Relaxed structures: TiGeSi

In TiGeSi at 1.5 GPa, every Ti atom was replaced by Zr or Hf. Each began in the structure of TiGeSi, and the atoms and the lattice relaxed at 1.5 GPa within its symmetry.

ZrGeSi (Fdd2), at 1.5 GPa, relaxed in PBE (GPAW):
{"group": "Fdd2", "cell": {"a": 5.171, "b": 9.073, "c": 8.808}, "sites": [["Ge", "8a", 0, 0, 0.4084], ["Si", "8a", 0, 0, 0.0903], ["Zr", "8a", 0, 0, 0.7513]]}

HfGeSi (Fdd2), at 1.5 GPa, relaxed in PBE (GPAW):
{"group": "Fdd2", "cell": {"a": 5.137, "b": 9.021, "c": 8.76}, "sites": [["Ge", "8a", 0, 0, 0.4082], ["Hf", "8a", 0, 0, 0.7514], ["Si", "8a", 0, 0, 0.0904]]}
